Relaxed structures: TiPdSi2

Biaxial strain was applied to TiPdSi2 in the (001) plane. Positive strain is tensile. The atoms and the rest of the lattice relaxed, so that the only stress is the imposed one.

TiPdSi2 (P4/mmm), relaxed in r2SCAN (VASP):
{"group": "P4/mmm", "cell": {"a": 3.98, "c": 3.547}, "sites": [["Pd", "1d", 0.5, 0.5, 0.5], ["Si", "2f", 0, 0.5, 0], ["Ti", "1b", 0, 0, 0.5]]}

TiPdSi2 (P4/mmm), relaxed in LDA (VASP):
{"group": "P4/mmm", "cell": {"a": 3.955, "c": 3.472}, "sites": [["Pd", "1d", 0.5, 0.5, 0.5], ["Si", "2f", 0, 0.5, 0], ["Ti", "1b", 0, 0, 0.5]]}

TiPdSi2 (P4/mmm), -1% biaxial strain in the (001) plane, relaxed in r2SCAN (VASP):
{"group": "P4/mmm", "cell": {"a": 3.94, "c": 3.584}, "sites": [["Pd", "1d", 0.5, 0.5, 0.5], ["Si", "2f", 0, 0.5, 0], ["Ti", "1b", 0, 0, 0.5]]}

TiPdSi2 (P4/mmm), -1% biaxial strain in the (001) plane, relaxed in PBEsol (Quantum ESPRESSO):
{"group": "P4/mmm", "cell": {"a": 3.935, "c": 3.542}, "sites": [["Pd", "1d", 0.5, 0.5, 0.5], ["Si", "2f", 0, 0.5, 0], ["Ti", "1b", 0, 0, 0.5]]}

TiPdSi2 (P4/mmm), -1% biaxial strain in the (001) plane, relaxed in LDA (VASP):
{"group": "P4/mmm", "cell": {"a": 3.916, "c": 3.511}, "sites": [["Pd", "1d", 0.5, 0.5, 0.5], ["Si", "2f", 0, 0.5, 0], ["Ti", "1b", 0, 0, 0.5]]}

TiPdSi2 (P4/mmm), +1% biaxial strain in the (001) plane, relaxed in r2SCAN (VASP):
{"group": "P4/mmm", "cell": {"a": 4.02, "c": 3.509}, "sites": [["Pd", "1d", 0.5, 0.5, 0.5], ["Si", "2f", 0, 0.5, 0], ["Ti", "1b", 0, 0, 0.5]]}

TiPdSi2 (P4/mmm), +1% biaxial strain in the (001) plane, relaxed in PBEsol (Quantum ESPRESSO):
{"group": "P4/mmm", "cell": {"a": 4.014, "c": 3.463}, "sites": [["Pd", "1d", 0.5, 0.5, 0.5], ["Si", "2f", 0, 0.5, 0], ["Ti", "1b", 0, 0, 0.5]]}

TiPdSi2 (P4/mmm), +1% biaxial strain in the (001) plane, relaxed in LDA (VASP):
{"group": "P4/mmm", "cell": {"a": 3.995, "c": 3.431}, "sites": [["Pd", "1d", 0.5, 0.5, 0.5], ["Si", "2f", 0, 0.5, 0], ["Ti", "1b", 0, 0, 0.5]]}

TiPdSi2 (P4/mmm), +2% biaxial strain in the (001) plane, relaxed in r2SCAN (VASP):
{"group": "P4/mmm", "cell": {"a": 4.06, "c": 3.469}, "sites": [["Pd", "1d", 0.5, 0.5, 0.5], ["Si", "2f", 0, 0.5, 0], ["Ti", "1b", 0, 0, 0.5]]}

TiPdSi2 (P4/mmm), +2% biaxial strain in the (001) plane, relaxed in PBEsol (Quantum ESPRESSO):
{"group": "P4/mmm", "cell": {"a": 4.054, "c": 3.42}, "sites": [["Pd", "1d", 0.5, 0.5, 0.5], ["Si", "2f", 0, 0.5, 0], ["Ti", "1b", 0, 0, 0.5]]}

TiPdSi2 (P4/mmm), +2% biaxial strain in the (001) plane, relaxed in LDA (VASP):
{"group": "P4/mmm", "cell": {"a": 4.034, "c": 3.388}, "sites": [["Pd", "1d", 0.5, 0.5, 0.5], ["Si", "2f", 0, 0.5, 0], ["Ti", "1b", 0, 0, 0.5]]}

TiPdSi2 (P4/mmm), +2% biaxial strain in the (001) plane, other dimensions held, relaxed in r2SCAN (VASP):
{"group": "P4/mmm", "cell": {"a": 4.06, "c": 3.547}, "sites": [["Pd", "1d", 0.5, 0.5, 0.5], ["Si", "2f", 0, 0.5, 0], ["Ti", "1b", 0, 0, 0.5]]}

TiPdSi2 (P4/mmm), +2% biaxial strain in the (001) plane, other dimensions held, relaxed in PBEsol (Quantum ESPRESSO):
{"group": "P4/mmm", "cell": {"a": 4.054, "c": 3.504}, "sites": [["Pd", "1d", 0.5, 0.5, 0.5], ["Si", "2f", 0, 0.5, 0], ["Ti", "1b", 0, 0, 0.5]]}

TiPdSi2 (P4/mmm), +2% biaxial strain in the (001) plane, other dimensions held, relaxed in LDA (VASP):
{"group": "P4/mmm", "cell": {"a": 4.034, "c": 3.472}, "sites": [["Pd", "1d", 0.5, 0.5, 0.5], ["Si", "2f", 0, 0.5, 0], ["Ti", "1b", 0, 0, 0.5]]}
